Crystal record: NbCd (Pmma)

NbCd was derived from NbRh (Pmma) by replacing Rh by Cd.

How was it computed?
r2SCAN: meta-GGA DFT (VASP), gave the structure
PBEsol: plane-wave DFT (Quantum ESPRESSO), relaxed for itself
SevenNet-l3i5: machine-learned potential, relaxed for itself
TPSS: meta-GGA DFT (VASP), at the r2SCAN geometry

Computing times, on virtual CPUs of a shared server
Method | k-points | One run
r2SCAN (VASP) | 9×14×8 | not given
r2SCAN (GPAW) | 9×14×8 | 2.4 min on 8 CPUs
PBEsol (Quantum ESPRESSO) | 9×14×8 | not given
TPSS (VASP) | 9×14×8 | not given
SevenNet-l3i5 | n/a | under 1 s on 1 CPU
One run is the wall time to compute the 4-atom cell from scratch, at fixed geometry with those k-points, plus any analysis of its bands, orbitals and charges, which differs between methods.

A machine-learned potential finds that this structure, once disturbed, distorts and gains at least 13 meV per atom. The density of states is a broadened average over interpolated bands, and can be 20% or more from the value at the Fermi level itself. The Fermi velocity is from interpolated bands, which at times puts it 10 to 20% too low.

Where are the atoms?
{"space_group": "Pmma (No. 51)", "abc_angstrom": [4.851, 2.892, 5.437], "angles": [90, 90, 90], "sites": [["Nb", "2e", 0.75, 0, 0.1227], ["Cd", "2f", 0.25, 0.5, 0.3606]]}

What is known of its stability?
At 0 K, SevenNet-l3i5 finds it unstable, with imaginary vibration at the zone centre (down to 44i cm⁻¹). In r2SCAN it is unstable against its elements.

What does the calculation predict?
Formation energy (eV/atom): r2SCAN gives 0.196, PBEsol gives 0.198, SevenNet-l3i5 gives 0.219
Volume per atom (Å³): r2SCAN gives 19.07, PBEsol gives 18.42, SevenNet-l3i5 gives 19.12
Density of states at E_F (states/eV per atom): r2SCAN gives 0.73, PBEsol gives 0.79, TPSS gives 0.79
Mean Fermi velocity (10⁵ m/s): r2SCAN gives 3.9, PBEsol gives 3.6, TPSS gives 3.6

It has no band gap in r2SCAN, and the states at the Fermi level are mainly Nb d.